Crystal record: Pt4NiCu5 (P4/mmm)

Pt4NiCu5 was derived from Pt4AuCu5 (P4/mmm) by replacing Au by Ni.

How was it computed?
The geometry is from PBEsol (VASP, 500 eV cutoff) under symmetry constraints. Single-point runs followed with r2SCAN (VASP). Values from the machine-learned potential PET-OMat-S follow a separate relaxation.

Computing times, on virtual CPUs of a shared Intel Xeon server
Method | k-points | One run
PBEsol (VASP) | 11×11×2 | not given
OFR2 (VASP) | 11×11×2 | not given
r2SCAN (VASP) | 11×11×2 | not given
PET-OMat-S | n/a | under 1 s on 1 CPU
PBEsol+DMFT (w2dynamics) | 12×12×2 | 7 min on 16 CPUs
One run is the wall time to compute the 10-atom cell from scratch, at fixed geometry with those k-points, plus any analysis of its bands, orbitals and charges, which differs between methods. DMFT's k-points and times are for primitive cells, which can have fewer atoms, and one run covers its bands and all the iterations of its loop.

The density of states is a broadened average over interpolated bands, and can be 20% or more from the value at the Fermi level itself. The spins were started parallel, and another order may lie lower.

Where are the atoms?
data_Pt4NiCu5
_symmetry_space_group_name_H-M 'P4/mmm'
_symmetry_Int_Tables_number 123
_cell_length_a 2.727
_cell_length_b 2.727
_cell_length_c 17.213
_cell_angle_alpha 90
_cell_angle_beta 90
_cell_angle_gamma 90
loop_
_atom_site_label
_atom_site_fract_x
_atom_site_fract_y
_atom_site_fract_z
Cu1 0.5 0.5 0
Cu2 0.5 0.5 0.2071
Cu3 0.5 0.5 0.4133
Pt1 0 0 0.1036
Pt2 0 0 0.311
Ni1 0 0 0.5

What does the calculation predict?
Property | PBEsol | PET-OMat-S | r2SCAN
Formation energy (eV/atom) | −0.074 | −0.085 | n/a
Spin moment per atom (μB) | 0.04 | n/a | 0.07
Volume per atom (Å³) | 12.80 | 13.31 | n/a
Bulk modulus (GPa) | n/a | 182 | n/a
Density of states at E_F (states/eV per atom) | 1.03 | n/a | 0.86

It has no band gap in PBEsol, and the states at the Fermi level are mainly Pt d, Cu d and Ni d. Dynamical mean-field theory (PBEsol+DMFT in w2dynamics; U = 8.5 eV and J = 0.93 eV on Ni d) describes the paramagnet at 600 K. Such results depend on U and J. The paramagnet is a Fermi liquid. It has a mass enhancement of 1.2 and no large unscreened d moment.

What is known of its stability?
At 0 K, PET-OMat-S finds no imaginary vibration in a supercell of 40 atoms.